Relaxed structures: Ga4NAs3

In Ga4NAs3, one Ga atom in 16 (next to 2 N) was replaced by Si or Zn. All runs used one cell of 32 atoms, in which the atoms and the lattice relaxed.

Ga4NAs3 (Amm2), relaxed in HSE06:
{"group": "Amm2", "cell": {"a": 3.818, "b": 7.656, "c": 10.787}, "sites": [["As", "2b", 0.5, 0, 0.371], ["As", "4d", 0, 0.2492, 0.1263], ["Ga", "2a", 0, 0, 0.5002], ["Ga", "2a", 0, 0, 0.9761], ["Ga", "4e", 0.5, 0.217, 0.764], ["N", "2b", 0.5, 0, 0.8721]]}

Si substituting for Ga (next to 2 N) in Ga4NAs3 (Amm2), 1 in 16, relaxed in r2SCAN:
{"group": "Imm2", "cell": {"a": 7.593, "b": 15.857, "c": 10.665}, "sites": [["As", "4c", 0.2362, 0, 0.883], ["As", "4c", 0.2389, 0.5, 0.8801], ["As", "4d", 0, 0.1239, 0.626], ["As", "4d", 0, 0.3754, 0.6243], ["As", "8e", 0.2423, 0.243, 0.3636], ["Ga", "2a", 0, 0, 0.4984], ["Ga", "2b", 0, 0.5, 0.0378], ["Ga", "2b", 0, 0.5, 0.5003], ["Ga", "4d", 0, 0.249, 0.5029], ["Ga", "4d", 0, 0.2966, 0.9981], ["Ga", "8e", 0.2142, 0.1158, 0.232], ["Ga", "8e", 0.2265, 0.3764, 0.2432], ["N", "4d", 0, 0.0927, 0.1328], ["N", "4d", 0, 0.3863, 0.1343], ["Si", "2a", 0, 0, 0.0451]]}

Si substituting for Ga (next to 2 N) in Ga4NAs3 (Amm2), 1 in 16, relaxed in PBEsol:
{"group": "Imm2", "cell": {"a": 7.582, "b": 15.835, "c": 10.653}, "sites": [["As", "4c", 0.2353, 0, 0.8831], ["As", "4c", 0.2369, 0.5, 0.8801], ["As", "4d", 0, 0.1235, 0.6262], ["As", "4d", 0, 0.3755, 0.6252], ["As", "8e", 0.2418, 0.2427, 0.3633], ["Ga", "2a", 0, 0, 0.4974], ["Ga", "2b", 0, 0.5, 0.0396], ["Ga", "2b", 0, 0.5, 0.5006], ["Ga", "4d", 0, 0.249, 0.5038], ["Ga", "4d", 0, 0.2987, 0.9961], ["Ga", "8e", 0.2135, 0.1157, 0.2318], ["Ga", "8e", 0.2261, 0.3764, 0.2434], ["N", "4d", 0, 0.0933, 0.1321], ["N", "4d", 0, 0.3865, 0.1351], ["Si", "2a", 0, 0, 0.0445]]}

Si substituting for Ga (next to 2 N) in Ga4NAs3 (Amm2), 1 in 16, relaxed in HSE06:
{"group": "Imm2", "cell": {"a": 7.605, "b": 15.915, "c": 10.687}, "sites": [["As", "4c", 0.235, 0, 0.8838], ["As", "4c", 0.238, 0.5, 0.8805], ["As", "4d", 0, 0.1237, 0.6264], ["As", "4d", 0, 0.3755, 0.6247], ["As", "8e", 0.2415, 0.2425, 0.363], ["Ga", "2a", 0, 0, 0.4985], ["Ga", "2b", 0, 0.5, 0.0394], ["Ga", "2b", 0, 0.5, 0.5004], ["Ga", "4d", 0, 0.2489, 0.5036], ["Ga", "4d", 0, 0.3009, 0.9943], ["Ga", "8e", 0.2132, 0.1153, 0.2318], ["Ga", "8e", 0.226, 0.3766, 0.2434], ["N", "4d", 0, 0.092, 0.1335], ["N", "4d", 0, 0.3869, 0.1344], ["Si", "2a", 0, 0, 0.0462]]}

Zn substituting for Ga (next to 2 N) in Ga4NAs3 (Amm2), 1 in 16, relaxed in r2SCAN:
{"group": "Imm2", "cell": {"a": 7.659, "b": 15.211, "c": 10.748}, "sites": [["As", "4c", 0.2452, 0, 0.8732], ["As", "4c", 0.2498, 0, 0.3709], ["As", "4d", 0, 0.1254, 0.6288], ["As", "4d", 0, 0.3756, 0.6283], ["As", "8e", 0.2453, 0.2486, 0.8755], ["Ga", "2a", 0, 0, 0.4984], ["Ga", "2b", 0, 0.5, 0.0221], ["Ga", "2b", 0, 0.5, 0.4942], ["Ga", "4d", 0, 0.2491, 0.0291], ["Ga", "4d", 0, 0.2503, 0.4974], ["Ga", "8e", 0.215, 0.3766, 0.236], ["Ga", "8e", 0.2151, 0.128, 0.2357], ["N", "4d", 0, 0.1352, 0.1325], ["N", "4d", 0, 0.3755, 0.1263], ["Zn", "2a", 0, 0, 0.0233]]}

Zn substituting for Ga (next to 2 N) in Ga4NAs3 (Amm2), 1 in 16, relaxed in PBEsol:
{"group": "Imm2", "cell": {"a": 7.653, "b": 15.131, "c": 10.737}, "sites": [["As", "4c", 0.2407, 0, 0.874], ["As", "4c", 0.2484, 0.5, 0.8716], ["As", "4d", 0, 0.1256, 0.6295], ["As", "4d", 0, 0.3761, 0.628], ["As", "8e", 0.2439, 0.2487, 0.8751], ["Ga", "2a", 0, 0, 0.4978], ["Ga", "2b", 0, 0.5, 0.0241], ["Ga", "2b", 0, 0.5, 0.491], ["Ga", "4d", 0, 0.2491, 0.03], ["Ga", "4d", 0, 0.2504, 0.4963], ["Ga", "8e", 0.2143, 0.3768, 0.2358], ["Ga", "8e", 0.2151, 0.1274, 0.2351], ["N", "4d", 0, 0.1329, 0.1314], ["N", "4d", 0, 0.3753, 0.1261], ["Zn", "2a", 0, 0, 0.0293]]}

Zn substituting for Ga (next to 2 N) in Ga4NAs3 (Amm2), 1 in 16, relaxed in HSE06:
{"group": "Imm2", "cell": {"a": 7.678, "b": 15.22, "c": 10.777}, "sites": [["As", "4c", 0.2458, 0, 0.8725], ["As", "4c", 0.2498, 0, 0.3709], ["As", "4d", 0, 0.1255, 0.6292], ["As", "4d", 0, 0.3756, 0.629], ["As", "8e", 0.2448, 0.2484, 0.8758], ["Ga", "2a", 0, 0, 0.4983], ["Ga", "2b", 0, 0.5, 0.022], ["Ga", "2b", 0, 0.5, 0.4938], ["Ga", "4d", 0, 0.2494, 0.0299], ["Ga", "4d", 0, 0.2505, 0.4971], ["Ga", "8e", 0.2142, 0.3765, 0.2354], ["Ga", "8e", 0.2145, 0.1284, 0.2357], ["N", "4d", 0, 0.1363, 0.1333], ["N", "4d", 0, 0.3756, 0.126], ["Zn", "2a", 0, 0, 0.0224]]}
